Relaxed structures: PdAu2Cu4Sn5

In PdAu2Cu4Sn5, one Cu atom in 12 (site 1 of 4) was replaced by Li, Mn or Ni. All runs used one cell of 36 atoms, in which the atoms and the lattice relaxed.

PdAu2Cu4Sn5 (P3m1), relaxed in r2SCAN:
{"group": "P3m1", "cell": {"a": 4.162, "c": 15.467}, "sites": [["Au", "1a", 0, 0, 0.3391], ["Au", "1a", 0, 0, 0.8307], ["Cu", "1a", 0, 0, 0.0057], ["Cu", "1a", 0, 0, 0.1662], ["Cu", "1a", 0, 0, 0.5019], ["Cu", "1a", 0, 0, 0.6583], ["Pd", "1c", "2/3", "1/3", 0.4376], ["Sn", "1b", "1/3", "2/3", 0.2519], ["Sn", "1b", "1/3", "2/3", 0.5623], ["Sn", "1b", "1/3", "2/3", 0.9259], ["Sn", "1c", "2/3", "1/3", 0.0876], ["Sn", "1c", "2/3", "1/3", 0.7327]]}

PdAu2Cu4Sn5 (P3m1), relaxed in PBEsol:
{"group": "P3m1", "cell": {"a": 4.136, "c": 15.372}, "sites": [["Au", "1a", 0, 0, 0.1694], ["Au", "1a", 0, 0, 0.6605], ["Cu", "1a", 0, 0, 0.3419], ["Cu", "1a", 0, 0, 0.4983], ["Cu", "1a", 0, 0, 0.8332], ["Cu", "1a", 0, 0, 0.9942], ["Pd", "1c", "2/3", "1/3", 0.5635], ["Sn", "1b", "1/3", "2/3", 0.0744], ["Sn", "1b", "1/3", "2/3", 0.4385], ["Sn", "1b", "1/3", "2/3", 0.7467], ["Sn", "1c", "2/3", "1/3", 0.2675], ["Sn", "1c", "2/3", "1/3", 0.912]]}

PdAu2Cu4Sn5 (P3m1), relaxed in HSE06:
{"group": "P3m1", "cell": {"a": 4.173, "c": 15.616}, "sites": [["Au", "1a", 0, 0, 0.3391], ["Au", "1a", 0, 0, 0.8304], ["Cu", "1a", 0, 0, 0.0053], ["Cu", "1a", 0, 0, 0.167], ["Cu", "1a", 0, 0, 0.5018], ["Cu", "1a", 0, 0, 0.6583], ["Pd", "1c", "2/3", "1/3", 0.4373], ["Sn", "1b", "1/3", "2/3", 0.2549], ["Sn", "1b", "1/3", "2/3", 0.5605], ["Sn", "1b", "1/3", "2/3", 0.9235], ["Sn", "1c", "2/3", "1/3", 0.0886], ["Sn", "1c", "2/3", "1/3", 0.7334]]}

Li substituting for Cu (site 1 of 4) in PdAu2Cu4Sn5 (P3m1), 1 in 12, relaxed in r2SCAN:
{"group": "P31m", "cell": {"a": 7.213, "c": 15.533}, "sites": [["Au", "1a", 0, 0, 0.3394], ["Au", "1a", 0, 0, 0.833], ["Au", "2b", "1/3", "2/3", 0.3401], ["Au", "2b", "1/3", "2/3", 0.8285], ["Cu", "1a", 0, 0, 0.166], ["Cu", "1a", 0, 0, 0.5018], ["Cu", "1a", 0, 0, 0.6579], ["Cu", "2b", "1/3", "2/3", 0.0062], ["Cu", "2b", "1/3", "2/3", 0.1681], ["Cu", "2b", "1/3", "2/3", 0.502], ["Cu", "2b", "1/3", "2/3", 0.6575], ["Li", "1a", 0, 0, 0.0033], ["Pd", "3c", 0, 0.3337, 0.4383], ["Sn", "3c", 0, 0.3312, 0.7329], ["Sn", "3c", 0, 0.3375, 0.0917], ["Sn", "3c", 0, 0.6602, 0.9216], ["Sn", "3c", 0, 0.6658, 0.2521], ["Sn", "3c", 0, 0.667, 0.5612]]}

Li substituting for Cu (site 1 of 4) in PdAu2Cu4Sn5 (P3m1), 1 in 12, relaxed in PBEsol:
{"group": "P31m", "cell": {"a": 7.168, "c": 15.421}, "sites": [["Au", "1a", 0, 0, 0.3398], ["Au", "1a", 0, 0, 0.8327], ["Au", "2b", "1/3", "2/3", 0.3402], ["Au", "2b", "1/3", "2/3", 0.8287], ["Cu", "1a", 0, 0, 0.1664], ["Cu", "1a", 0, 0, 0.5017], ["Cu", "1a", 0, 0, 0.6578], ["Cu", "2b", "1/3", "2/3", 0.0063], ["Cu", "2b", "1/3", "2/3", 0.1683], ["Cu", "2b", "1/3", "2/3", 0.5018], ["Cu", "2b", "1/3", "2/3", 0.6576], ["Li", "1a", 0, 0, 0.0035], ["Pd", "3c", 0, 0.3337, 0.4372], ["Sn", "3c", 0, 0.3314, 0.7327], ["Sn", "3c", 0, 0.3367, 0.0912], ["Sn", "3c", 0, 0.6614, 0.9222], ["Sn", "3c", 0, 0.6662, 0.2533], ["Sn", "3c", 0, 0.6669, 0.5609]]}

Li substituting for Cu (site 1 of 4) in PdAu2Cu4Sn5 (P3m1), 1 in 12, relaxed in HSE06:
{"group": "P31m", "cell": {"a": 7.248, "c": 15.599}, "sites": [["Au", "1a", 0, 0, 0.3388], ["Au", "1a", 0, 0, 0.8332], ["Au", "2b", "1/3", "2/3", 0.3397], ["Au", "2b", "1/3", "2/3", 0.8287], ["Cu", "1a", 0, 0, 0.166], ["Cu", "1a", 0, 0, 0.5017], ["Cu", "1a", 0, 0, 0.6585], ["Cu", "2b", "1/3", "2/3", 0.0057], ["Cu", "2b", "1/3", "2/3", 0.1685], ["Cu", "2b", "1/3", "2/3", 0.5019], ["Cu", "2b", "1/3", "2/3", 0.658], ["Li", "1a", 0, 0, 0.0033], ["Pd", "3c", 0, 0.3337, 0.4384], ["Sn", "3c", 0, 0.3313, 0.7347], ["Sn", "3c", 0, 0.3377, 0.092], ["Sn", "3c", 0, 0.661, 0.9202], ["Sn", "3c", 0, 0.6655, 0.2536], ["Sn", "3c", 0, 0.6672, 0.559]]}

Mn substituting for Cu (site 1 of 4) in PdAu2Cu4Sn5 (P3m1), 1 in 12, spin-polarized, relaxed in r2SCAN:
{"group": "P31m", "cell": {"a": 7.225, "c": 15.505}, "sites": [["Au", "1a", 0, 0, 0.3397], ["Au", "1a", 0, 0, 0.8292], ["Au", "2b", "1/3", "2/3", 0.34], ["Au", "2b", "1/3", "2/3", 0.8297], ["Cu", "1a", 0, 0, 0.1687], ["Cu", "1a", 0, 0, 0.5016], ["Cu", "1a", 0, 0, 0.6571], ["Cu", "2b", "1/3", "2/3", 0.0061], ["Cu", "2b", "1/3", "2/3", 0.1669], ["Cu", "2b", "1/3", "2/3", 0.5021], ["Cu", "2b", "1/3", "2/3", 0.6579], ["Mn", "1a", 0, 0, 0.0047], ["Pd", "3c", 0, 0.334, 0.4385], ["Sn", "3c", 0, 0.3325, 0.7323], ["Sn", "3c", 0, 0.3356, 0.0894], ["Sn", "3c", 0, 0.6626, 0.9237], ["Sn", "3c", 0, 0.6653, 0.253], ["Sn", "3c", 0, 0.6675, 0.5609]]}

Mn substituting for Cu (site 1 of 4) in PdAu2Cu4Sn5 (P3m1), 1 in 12, spin-polarized, relaxed in PBEsol:
{"group": "P31m", "cell": {"a": 7.173, "c": 15.352}, "sites": [["Au", "1a", 0, 0, 0.3396], ["Au", "1a", 0, 0, 0.8292], ["Au", "2b", "1/3", "2/3", 0.3396], ["Au", "2b", "1/3", "2/3", 0.8313], ["Cu", "1a", 0, 0, 0.1682], ["Cu", "1a", 0, 0, 0.5014], ["Cu", "1a", 0, 0, 0.6574], ["Cu", "2b", "1/3", "2/3", 0.0059], ["Cu", "2b", "1/3", "2/3", 0.1663], ["Cu", "2b", "1/3", "2/3", 0.5019], ["Cu", "2b", "1/3", "2/3", 0.6584], ["Mn", "1a", 0, 0, 0.005], ["Pd", "3c", 0, 0.334, 0.4367], ["Sn", "3c", 0, 0.331, 0.0872], ["Sn", "3c", 0, 0.3334, 0.7328], ["Sn", "3c", 0, 0.6656, 0.2537], ["Sn", "3c", 0, 0.6675, 0.5609], ["Sn", "3c", 0, 0.6683, 0.9261]]}

Mn substituting for Cu (site 1 of 4) in PdAu2Cu4Sn5 (P3m1), 1 in 12, spin-polarized, relaxed in HSE06:
{"group": "P31m", "cell": {"a": 7.266, "c": 15.627}, "sites": [["Au", "1a", 0, 0, 0.3396], ["Au", "1a", 0, 0, 0.8299], ["Au", "2b", "1/3", "2/3", 0.3402], ["Au", "2b", "1/3", "2/3", 0.8281], ["Cu", "1a", 0, 0, 0.1692], ["Cu", "1a", 0, 0, 0.5016], ["Cu", "1a", 0, 0, 0.6575], ["Cu", "2b", "1/3", "2/3", 0.0058], ["Cu", "2b", "1/3", "2/3", 0.1686], ["Cu", "2b", "1/3", "2/3", 0.5021], ["Cu", "2b", "1/3", "2/3", 0.6576], ["Mn", "1a", 0, 0, 0.0045], ["Pd", "3c", 0, 0.334, 0.4389], ["Sn", "3c", 0, 0.3319, 0.7338], ["Sn", "3c", 0, 0.3405, 0.0923], ["Sn", "3c", 0, 0.6576, 0.9191], ["Sn", "3c", 0, 0.6649, 0.2559], ["Sn", "3c", 0, 0.6677, 0.5577]]}

Ni substituting for Cu (site 1 of 4) in PdAu2Cu4Sn5 (P3m1), 1 in 12, relaxed in r2SCAN:
{"group": "P31m", "cell": {"a": 7.178, "c": 15.507}, "sites": [["Au", "1a", 0, 0, 0.3391], ["Au", "1a", 0, 0, 0.8288], ["Au", "2b", "1/3", "2/3", 0.3388], ["Au", "2b", "1/3", "2/3", 0.8326], ["Cu", "1a", 0, 0, 0.1673], ["Cu", "1a", 0, 0, 0.5014], ["Cu", "1a", 0, 0, 0.6577], ["Cu", "2b", "1/3", "2/3", 0.0054], ["Cu", "2b", "1/3", "2/3", 0.1649], ["Cu", "2b", "1/3", "2/3", 0.5017], ["Cu", "2b", "1/3", "2/3", 0.6585], ["Ni", "1a", 0, 0, 0.0056], ["Pd", "3c", 0, 0.3336, 0.437], ["Sn", "3c", 0, 0.3262, 0.0851], ["Sn", "3c", 0, 0.3349, 0.7331], ["Sn", "3c", 0, 0.6661, 0.2517], ["Sn", "3c", 0, 0.6667, 0.5631], ["Sn", "3c", 0, 0.6749, 0.9286]]}

Ni substituting for Cu (site 1 of 4) in PdAu2Cu4Sn5 (P3m1), 1 in 12, relaxed in PBEsol:
{"group": "P31m", "cell": {"a": 7.137, "c": 15.401}, "sites": [["Au", "1a", 0, 0, 0.3394], ["Au", "1a", 0, 0, 0.8289], ["Au", "2b", "1/3", "2/3", 0.3391], ["Au", "2b", "1/3", "2/3", 0.8326], ["Cu", "1a", 0, 0, 0.1678], ["Cu", "1a", 0, 0, 0.5013], ["Cu", "1a", 0, 0, 0.6577], ["Cu", "2b", "1/3", "2/3", 0.0056], ["Cu", "2b", "1/3", "2/3", 0.1655], ["Cu", "2b", "1/3", "2/3", 0.5015], ["Cu", "2b", "1/3", "2/3", 0.6584], ["Ni", "1a", 0, 0, 0.0057], ["Pd", "3c", 0, 0.3336, 0.436], ["Sn", "3c", 0, 0.3265, 0.0855], ["Sn", "3c", 0, 0.335, 0.7333], ["Sn", "3c", 0, 0.6661, 0.2527], ["Sn", "3c", 0, 0.6667, 0.5622], ["Sn", "3c", 0, 0.6744, 0.9282]]}

Ni substituting for Cu (site 1 of 4) in PdAu2Cu4Sn5 (P3m1), 1 in 12, relaxed in HSE06:
{"group": "P31m", "cell": {"a": 7.2, "c": 15.608}, "sites": [["Au", "1a", 0, 0, 0.3391], ["Au", "1a", 0, 0, 0.8282], ["Au", "2b", "1/3", "2/3", 0.3383], ["Au", "2b", "1/3", "2/3", 0.8332], ["Cu", "1a", 0, 0, 0.1681], ["Cu", "1a", 0, 0, 0.5013], ["Cu", "1a", 0, 0, 0.6578], ["Cu", "2b", "1/3", "2/3", 0.005], ["Cu", "2b", "1/3", "2/3", 0.165], ["Cu", "2b", "1/3", "2/3", 0.5015], ["Cu", "2b", "1/3", "2/3", 0.659], ["Ni", "1a", 0, 0, 0.005], ["Pd", "3c", 0, 0.3337, 0.4365], ["Sn", "3c", 0, 0.324, 0.0847], ["Sn", "3c", 0, 0.3352, 0.7348], ["Sn", "3c", 0, 0.6665, 0.5611], ["Sn", "3c", 0, 0.6666, 0.2537], ["Sn", "3c", 0, 0.677, 0.928]]}
